Relaxed structures: TaIr3

In TaIr3, every Ir atom was replaced by Zn or Os. Each began in the structure of TaIr3, and the atoms and the lattice relaxed within its symmetry.

TaIr3 (Pm-3m), relaxed in vdW-DF3-opt2 (Quantum ESPRESSO):
{"group": "Pm-3m", "cell": {"a": 3.903}, "sites": [["Ir", "3c", 0, 0.5, 0.5], ["Ta", "1a", 0, 0, 0]]}

TaIr3 (Pm-3m), relaxed in r2SCAN+rVV10 (VASP):
{"group": "Pm-3m", "cell": {"a": 3.899}, "sites": [["Ir", "3c", 0, 0.5, 0.5], ["Ta", "1a", 0, 0, 0]]}

TaZn3 (Pm-3m), relaxed in LDA (ABINIT):
{"group": "Pm-3m", "cell": {"a": 3.819}, "sites": [["Ta", "1a", 0, 0, 0], ["Zn", "3c", 0, 0.5, 0.5]]}

TaZn3 (Pm-3m), relaxed in vdW-DF3-opt2 (Quantum ESPRESSO):
{"group": "Pm-3m", "cell": {"a": 3.881}, "sites": [["Ta", "1a", 0, 0, 0], ["Zn", "3c", 0, 0.5, 0.5]]}

TaZn3 (Pm-3m), relaxed in r2SCAN+rVV10 (VASP):
{"group": "Pm-3m", "cell": {"a": 3.878}, "sites": [["Ta", "1a", 0, 0, 0], ["Zn", "3c", 0, 0.5, 0.5]]}

TaOs3 (Pm-3m), relaxed in r2SCAN (our DFT code):
{"group": "Pm-3m", "cell": {"a": 3.906}, "sites": [["Os", "3c", 0, 0.5, 0.5], ["Ta", "1a", 0, 0, 0]]}

TaOs3 (Pm-3m), relaxed in PBEsol (our DFT code):
{"group": "Pm-3m", "cell": {"a": 3.891}, "sites": [["Os", "3c", 0, 0.5, 0.5], ["Ta", "1a", 0, 0, 0]]}

TaOs3 (Pm-3m), relaxed in LDA (ABINIT):
{"group": "Pm-3m", "cell": {"a": 3.865}, "sites": [["Os", "3c", 0, 0.5, 0.5], ["Ta", "1a", 0, 0, 0]]}

TaOs3 (Pm-3m), relaxed in vdW-DF3-opt2 (Quantum ESPRESSO):
{"group": "Pm-3m", "cell": {"a": 3.909}, "sites": [["Os", "3c", 0, 0.5, 0.5], ["Ta", "1a", 0, 0, 0]]}

TaOs3 (Pm-3m), relaxed in r2SCAN+rVV10 (VASP):
{"group": "Pm-3m", "cell": {"a": 3.904}, "sites": [["Os", "3c", 0, 0.5, 0.5], ["Ta", "1a", 0, 0, 0]]}

TaOs3 (Pm-3m), relaxed in HSE06 (our DFT code):
{"group": "Pm-3m", "cell": {"a": 3.892}, "sites": [["Os", "3c", 0, 0.5, 0.5], ["Ta", "1a", 0, 0, 0]]}

TaOs3 (Pm-3m), relaxed in vdW-DF-cx (SIESTA):
{"group": "Pm-3m", "cell": {"a": 3.904}, "sites": [["Os", "3c", 0, 0.5, 0.5], ["Ta", "1a", 0, 0, 0]]}
